Relaxed structures: Sc3Ru2NiSn3

The outermost plane of Sc on both faces of a (10-10) film of Sc3Ru2NiSn3 was replaced by Ti, Lu or Hf. The film has 18 atoms in its cell. They relaxed, at the in-plane lattice that an earlier step gave it.

A (10-10) film of Sc3Ru2NiSn3, about 13 Å thick (on the ordered crystal's own axes), relaxed in PBEsol:
18
Lattice="3.3726 0 0 0 7.3931 0 0 0 24.4735" pbc="T T F"
Sc 0 1.951 6.652
Sn 1.686 4.679 7.025
Ru 1.686 0.051 7.082
Ni 0 3.746 8.961
Sc 0 6.653 9.007
Sn 1.686 1.779 9.112
Sn 1.686 4.72 10.687
Ru 1.686 0.034 11.218
Sc 0 2.264 11.613
Sc 0 5.961 12.86
Ru 1.686 3.73 13.255
Sn 1.686 1.023 13.787
Sn 1.686 5.475 15.362
Ni 0 0.05 15.513
Sc 0 2.957 15.467
Sn 1.686 0.982 17.448
Ru 1.686 3.747 17.391
Sc 0 5.647 17.822

A (10-10) film of Sc3Ru2NiSn3, about 13 Å thick (on the ordered crystal's own axes), with Ti for the outermost Sc, relaxed in PBEsol:
18
Lattice="3.3726 0 0 0 7.3931 0 0 0 24.1703" pbc="T T F"
Ti 0 1.972 6.69
Sn 1.686 4.675 6.833
Ru 1.686 0.237 6.855
Ni 0 3.706 8.767
Sc 0 6.635 8.868
Sn 1.686 1.771 9.02
Sn 1.686 4.666 10.525
Ru 1.686 7.376 11.033
Sc 0 2.231 11.505
Sc 0 5.928 12.665
Ru 1.686 3.679 13.137
Sn 1.686 0.969 13.645
Sn 1.686 5.467 15.15
Sc 0 2.938 15.302
Ni 0 0.009 15.403
Sn 1.686 0.978 17.337
Ru 1.686 3.934 17.315
Ti 0 5.669 17.48

A (10-10) film of Sc3Ru2NiSn3, about 13 Å thick (on the ordered crystal's own axes), with Lu for the outermost Sc, relaxed in PBEsol:
18
Lattice="3.3726 0 0 0 7.3931 0 0 0 24.1703" pbc="T T F"
Lu 0 2.005 6.381
Ru 1.686 -0.001 6.944
Sn 1.686 4.701 6.876
Ni 0 3.75 8.804
Sc 0 6.647 8.855
Sn 1.686 1.772 8.953
Sn 1.686 4.715 10.543
Ru 1.686 0.029 11.063
Sc 0 2.259 11.454
Sc 0 5.956 12.716
Ru 1.686 3.725 13.107
Sn 1.686 1.018 13.627
Sn 1.686 5.468 15.218
Sc 0 2.95 15.315
Ni 0 0.053 15.366
Ru 1.686 3.696 17.227
Sn 1.686 1.004 17.294
Lu 0 5.701 17.789

A (10-10) film of Sc3Ru2NiSn3, about 13 Å thick (on the ordered crystal's own axes), with Hf for the outermost Sc, relaxed in PBEsol:
18
Lattice="3.3726 0 0 0 7.3931 0 0 0 24.1703" pbc="T T F"
Hf 0 2.051 6.572
Sn 1.686 4.717 6.821
Ru 1.686 0.141 6.878
Ni 0 3.709 8.756
Sc 0 6.628 8.86
Sn 1.686 1.752 9.014
Sn 1.686 4.667 10.529
Ru 1.686 7.375 11.041
Sc 0 2.229 11.494
Sc 0 5.926 12.677
Ru 1.686 3.678 13.129
Sn 1.686 0.97 13.641
Sn 1.686 5.449 15.156
Sc 0 2.932 15.311
Ni 0 0.012 15.414
Sn 1.686 1.021 17.35
Ru 1.686 3.838 17.293
Hf 0 5.748 17.598
